Relaxed structures: SiO2

A uniaxial stress strained SiO2 along [001]. Positive strain is tensile. The atoms and the rest of the lattice relaxed, so that the only stress is the imposed one.

SiO2 (I-42d), -2% uniaxial strain along [001], relaxed in PBEsol (VASP):
{"group": "I-42d", "cell": {"a": 5.033, "c": 7.205}, "sites": [["O", "8d", 0.0952, 0.25, 0.125], ["Si", "4a", 0, 0, 0]]}

SiO2 (I-42d), -1% uniaxial strain along [001], relaxed in PBEsol (VASP):
{"group": "I-42d", "cell": {"a": 5.018, "c": 7.279}, "sites": [["O", "8d", 0.0942, 0.25, 0.125], ["Si", "4a", 0, 0, 0]]}

SiO2 (I-42d), +1% uniaxial strain along [001], relaxed in PBEsol (VASP):
{"group": "I-42d", "cell": {"a": 4.986, "c": 7.426}, "sites": [["O", "8d", 0.0925, 0.25, 0.125], ["Si", "4a", 0, 0, 0]]}

SiO2 (I-42d), +2% uniaxial strain along [001], relaxed in PBEsol (VASP):
{"group": "I-42d", "cell": {"a": 4.97, "c": 7.5}, "sites": [["O", "8d", 0.0917, 0.25, 0.125], ["Si", "4a", 0, 0, 0]]}

SiO2 (I-42d), +2% uniaxial strain along [001], other dimensions held, relaxed in PBEsol (VASP):
{"group": "I-42d", "cell": {"a": 5.003, "c": 7.5}, "sites": [["O", "8d", 0.0862, 0.25, 0.125], ["Si", "4a", 0, 0, 0]]}
